Relaxed structures: W3Mo2Si10

The amount of Sb in W3Mo2Si10 was varied, by putting it in place of one Si atom (site 2 of 5) in cells of 60, 30 and 15 atoms. In each cell the atoms and the lattice relaxed.

Sb substituting for Si (site 2 of 5) in W3Mo2Si10 (I4/mmm), 2.5% Sb, relaxed in r2SCAN:
60
Lattice="-6.4439 -0.0004 -0.0001 0.0004 6.4439 0.0001 1.6107 1.6107 -19.5869" pbc="T T T"
W -4.832 1.612 -19.574
W -1.613 1.612 -19.574
W -4.832 4.831 -19.574
W -1.612 4.831 -19.574
Si -3.222 3.221 -18.279
Si 0 3.222 -18.281
Si -3.222 6.444 -18.281
Si 0 6.444 -18.279
Si -4.833 1.61 -16.953
Si -1.611 1.611 -16.953
Si -4.833 4.832 -16.953
Si -1.611 4.832 -16.953
Mo -3.222 3.222 -15.673
Mo 0 3.222 -15.673
Mo -3.222 6.443 -15.673
Mo 0 6.443 -15.673
Si -4.833 1.61 -14.393
Si -1.611 1.611 -14.391
Si -4.833 4.832 -14.391
Si -1.611 4.833 -14.393
Si -3.222 3.221 -13.066
Si 0 3.221 -13.066
Si -3.222 6.444 -13.066
Si 0 6.444 -13.066
W -4.833 1.61 -11.779
W -1.611 1.611 -11.771
W -4.833 4.832 -11.771
W -1.611 4.833 -11.771
Si -3.227 3.216 -10.495
Si 0.005 3.217 -10.495
Si -3.227 6.449 -10.495
Si 0.005 6.449 -10.495
Si -4.833 1.61 -9.183
Si -1.611 1.611 -9.161
Si -4.833 4.832 -9.161
Si -1.611 4.833 -9.217
W -3.25 3.193 -7.873
W 0.028 3.193 -7.873
W -3.25 6.472 -7.873
W 0.029 6.472 -7.873
Si -4.833 1.611 -6.57
Si -1.611 1.611 -6.561
Si -4.833 4.833 -6.561
Sb -1.611 4.833 -6.501
Si -3.285 3.159 -5.151
Si 0.063 3.159 -5.151
Si -3.285 6.507 -5.151
Si 0.063 6.507 -5.151
Mo -4.833 1.611 -3.878
Mo -1.611 1.611 -3.909
Mo -4.833 4.833 -3.909
Mo -1.611 4.833 -3.845
Si -3.213 3.231 -2.588
Si -0.009 3.231 -2.588
Si -3.212 6.434 -2.588
Si -0.009 6.435 -2.588
Si -4.833 1.611 -1.264
Si -1.611 1.611 -1.269
Si -4.833 4.833 -1.269
Si -1.611 4.833 -1.255

Sb substituting for Si (site 2 of 5) in W3Mo2Si10 (I4/mmm), 2.5% Sb, relaxed in PBEsol:
60
Lattice="-6.4228 -0.0016 -0.0003 0.0016 6.4228 0.0003 1.6052 1.6052 -19.6046" pbc="T T T"
W -4.816 1.605 -19.592
W -1.608 1.606 -19.591
W -4.815 4.814 -19.591
W -1.607 4.814 -19.591
Si -3.211 3.21 -18.292
Si 0 3.211 -18.294
Si -3.211 6.421 -18.294
Si 0.001 6.422 -18.292
Si -4.817 1.604 -16.969
Si -1.606 1.605 -16.969
Si -4.817 4.815 -16.969
Si -1.605 4.816 -16.97
Mo -3.211 3.21 -15.688
Mo 0 3.211 -15.688
Mo -3.21 6.421 -15.688
Mo 0.001 6.422 -15.687
Si -4.817 1.604 -14.407
Si -1.606 1.605 -14.404
Si -4.817 4.815 -14.404
Si -1.605 4.816 -14.407
Si -3.212 3.21 -13.083
Si 0 3.211 -13.083
Si -3.211 6.422 -13.083
Si 0.001 6.422 -13.083
W -4.817 1.604 -11.791
W -1.606 1.605 -11.783
W -4.816 4.815 -11.783
W -1.605 4.816 -11.783
Si -3.216 3.205 -10.502
Si 0.005 3.206 -10.502
Si -3.215 6.426 -10.502
Si 0.006 6.427 -10.502
Si -4.817 1.604 -9.195
Si -1.606 1.605 -9.171
Si -4.816 4.816 -9.171
Si -1.605 4.816 -9.224
W -3.24 3.181 -7.879
W 0.03 3.182 -7.88
W -3.24 6.451 -7.88
W 0.031 6.452 -7.879
Si -4.817 1.604 -6.571
Si -1.606 1.605 -6.56
Si -4.816 4.816 -6.56
Sb -1.605 4.816 -6.505
Si -3.272 3.149 -5.156
Si 0.062 3.15 -5.156
Si -3.272 6.483 -5.156
Si 0.063 6.484 -5.156
Mo -4.817 1.604 -3.88
Mo -1.605 1.605 -3.912
Mo -4.816 4.816 -3.912
Mo -1.605 4.817 -3.85
Si -3.202 3.219 -2.589
Si -0.008 3.22 -2.589
Si -3.201 6.413 -2.589
Si -0.007 6.414 -2.589
Si -4.817 1.604 -1.269
Si -1.605 1.605 -1.273
Si -4.816 4.816 -1.273
Si -1.605 4.817 -1.26

Sb substituting for Si (site 2 of 5) in W3Mo2Si10 (I4/mmm), 2.5% Sb, relaxed in HSE06:
60
Lattice="-6.4275 0.0005 -0.0001 -0.0005 6.4275 0.0001 1.6063 1.6063 -19.5566" pbc="T T T"
W -4.82 1.608 -19.544
W -1.609 1.608 -19.544
W -4.82 4.819 -19.544
W -1.609 4.819 -19.544
Si -3.214 3.214 -18.252
Si 0 3.213 -18.253
Si -3.215 6.428 -18.253
Si -0.001 6.427 -18.251
Si -4.821 1.607 -16.921
Si -1.608 1.607 -16.921
Si -4.821 4.821 -16.921
Si -1.608 4.82 -16.922
Mo -3.214 3.214 -15.65
Mo -0.001 3.214 -15.65
Mo -3.214 6.427 -15.65
Mo -0.001 6.427 -15.649
Si -4.821 1.607 -14.378
Si -1.607 1.607 -14.376
Si -4.821 4.821 -14.376
Si -1.608 4.82 -14.378
Si -3.215 3.213 -13.047
Si 0 3.213 -13.047
Si -3.215 6.428 -13.047
Si -0.001 6.427 -13.047
W -4.821 1.607 -11.762
W -1.607 1.607 -11.754
W -4.821 4.821 -11.754
W -1.608 4.82 -11.754
Si -3.219 3.209 -10.481
Si 0.005 3.208 -10.481
Si -3.22 6.433 -10.481
Si 0.004 6.432 -10.481
Si -4.821 1.607 -9.166
Si -1.608 4.82 -9.199
Si -1.607 1.607 -9.144
Si -4.821 4.821 -9.144
W -3.241 3.187 -7.858
W 0.026 3.187 -7.858
W -3.241 6.454 -7.858
W 0.026 6.454 -7.858
Si -4.821 1.607 -6.56
Si -1.607 1.607 -6.549
Si -4.821 4.821 -6.549
Sb -1.607 4.821 -6.489
Si -3.276 3.152 -5.136
Si 0.061 3.152 -5.136
Si -3.276 6.489 -5.136
Si 0.061 6.489 -5.136
Mo -4.821 1.607 -3.873
Mo -1.607 1.607 -3.904
Mo -4.821 4.821 -3.904
Mo -1.607 4.821 -3.839
Si -3.204 3.224 -2.59
Si -0.01 3.224 -2.59
Si -3.204 6.418 -2.59
Si -0.01 6.418 -2.59
Si -4.821 1.607 -1.262
Si -1.607 1.607 -1.267
Si -4.821 4.821 -1.267
Si -1.607 4.821 -1.252

Sb substituting for Si (site 2 of 5) in W3Mo2Si10 (I4/mmm), 5% Sb, relaxed in r2SCAN:
30
Lattice="-3.2325 3.2325 0 -3.2326 -3.2326 0 1.6163 1.6163 19.7091" pbc="T T T"
W -3.233 0 0.03
W 0 0 0.03
Si -1.616 -1.616 1.333
Si -1.616 1.616 1.33
Si -3.233 0 2.655
Si 0 0 2.654
Mo -1.616 -1.616 3.93
Mo -1.616 1.616 3.93
Si -3.233 0 5.213
Si 0 0 5.209
Si -1.616 -1.616 6.535
Si -1.616 1.616 6.534
W -3.233 0 7.833
W 0 0 7.827
Si -1.616 -1.616 9.105
Si -1.616 1.616 9.105
Si -3.233 0 10.441
Si 0 0 10.379
W -1.616 -1.616 11.722
W -1.616 1.616 11.722
Si -3.233 0 13.075
Sb 0 0 13.148
Si -1.616 -1.616 14.627
Si -1.616 1.616 14.627
Mo -3.233 0 15.803
Mo 0 0 15.868
Si -1.616 -1.616 17.161
Si -1.616 1.616 17.162
Si -3.233 0 18.462
Si 0 0 18.476

Sb substituting for Si (site 2 of 5) in W3Mo2Si10 (I4/mmm), 5% Sb, relaxed in PBEsol:
30
Lattice="-3.2213 3.2213 0 -3.2212 -3.2212 0 1.6106 1.6106 19.733" pbc="T T T"
W -3.221 0 0.03
W 0 0 0.03
Si -1.611 -1.611 1.338
Si -1.611 1.611 1.335
Si -3.221 0 2.657
Si 0 0 2.656
Mo -1.611 -1.611 3.934
Mo -1.611 1.611 3.934
Si -3.221 0 5.22
Si 0 0 5.216
Si -1.611 -1.611 6.539
Si -1.611 1.611 6.538
W -3.221 0 7.841
W 0 0 7.835
Si -1.611 -1.611 9.118
Si -1.611 1.611 9.118
Si 0 0 10.392
Si -3.221 0 10.452
W -1.611 -1.611 11.736
W -1.611 1.611 11.736
Si -3.221 0 13.102
Sb 0 0 13.167
Si -1.611 -1.611 14.644
Si -1.611 1.611 14.644
Mo -3.221 0 15.823
Mo 0 0 15.888
Si -1.611 -1.611 17.182
Si -1.611 1.611 17.182
Si -3.221 0 18.481
Si 0 0 18.494

Sb substituting for Si (site 2 of 5) in W3Mo2Si10 (I4/mmm), 5% Sb, relaxed in HSE06:
30
Lattice="-3.2238 3.2238 0 -3.2238 -3.2238 0 1.6119 1.6119 19.6708" pbc="T T T"
W -3.224 0 0.028
W 0 0 0.028
Si -1.612 -1.612 1.33
Si -1.612 1.612 1.327
Si -3.224 0 2.656
Si 0 0 2.655
Mo -1.612 -1.612 3.922
Mo -1.612 1.612 3.922
Si -3.224 0 5.196
Si 0 0 5.192
Si -1.612 -1.612 6.521
Si -1.612 1.612 6.521
W -3.224 0 7.818
W 0 0 7.812
Si -1.612 -1.612 9.087
Si -1.612 1.612 9.087
Si -3.224 0 10.425
Si 0 0 10.364
W -1.612 -1.612 11.706
W -1.612 1.612 11.706
Si -3.224 0 13.054
Sb 0 0 13.123
Si -1.612 -1.612 14.6
Si -1.612 1.612 14.6
Mo -3.224 0 15.77
Mo 0 0 15.833
Si -1.612 -1.612 17.122
Si -1.612 1.612 17.122
Si -3.224 0 18.426
Si 0 0 18.439

Sb substituting for Si (site 2 of 5) in W3Mo2Si10 (I4/mmm), 10% Sb, relaxed in r2SCAN:
15
Lattice="0 -3.2454 0 -3.2454 0 0 1.6227 -1.6227 -20.0717" pbc="T T T"
W -1.623 -1.623 -19.988
Si 0 -3.245 -18.68
Si -1.623 -1.623 -17.357
Mo 0 -3.245 -16.091
Si -1.623 -1.623 -14.802
Si 0 -3.245 -13.478
W -1.623 -1.623 -12.19
Si 0 -3.245 -10.908
Si -1.623 -1.623 -9.608
W 0 -3.245 -8.314
Sb -1.623 -1.623 -6.712
Si 0 -3.245 -4.96
Mo -1.623 -1.623 -3.835
Si 0 -3.245 -2.468
Si -1.623 -1.623 -1.183

Sb substituting for Si (site 2 of 5) in W3Mo2Si10 (I4/mmm), 10% Sb, relaxed in PBEsol:
15
Lattice="0 -3.2327 0 -3.2327 0 0 1.6163 -1.6163 -20.0857" pbc="T T T"
W -1.616 -1.616 -20.003
Si 0 -3.233 -18.69
Si -1.616 -1.616 -17.37
Mo 0 -3.233 -16.102
Si -1.616 -1.616 -14.811
Si 0 -3.233 -13.491
W -1.616 -1.616 -12.197
Si 0 -3.233 -10.91
Si -1.616 -1.616 -9.61
W 0 -3.233 -8.314
Sb -1.616 -1.616 -6.711
Si 0 -3.233 -4.972
Mo -1.616 -1.616 -3.84
Si 0 -3.233 -2.474
Si -1.616 -1.616 -1.189

Sb substituting for Si (site 2 of 5) in W3Mo2Si10 (I4/mmm), 10% Sb, relaxed in HSE06:
15
Lattice="0 -3.2361 0 -3.2361 0 0 1.618 -1.618 -20.0148" pbc="T T T"
W -1.618 -1.618 -19.938
Si 0 -3.236 -18.629
Si -1.618 -1.618 -17.302
Mo 0 -3.236 -16.046
Si -1.618 -1.618 -14.765
Si 0 -3.236 -13.438
W -1.618 -1.618 -12.151
Si 0 -3.236 -10.872
Si -1.618 -1.618 -9.571
W 0 -3.236 -8.271
Sb -1.618 -1.618 -6.684
Si 0 -3.236 -4.959
Mo -1.618 -1.618 -3.836
Si 0 -3.236 -2.474
Si -1.618 -1.618 -1.184
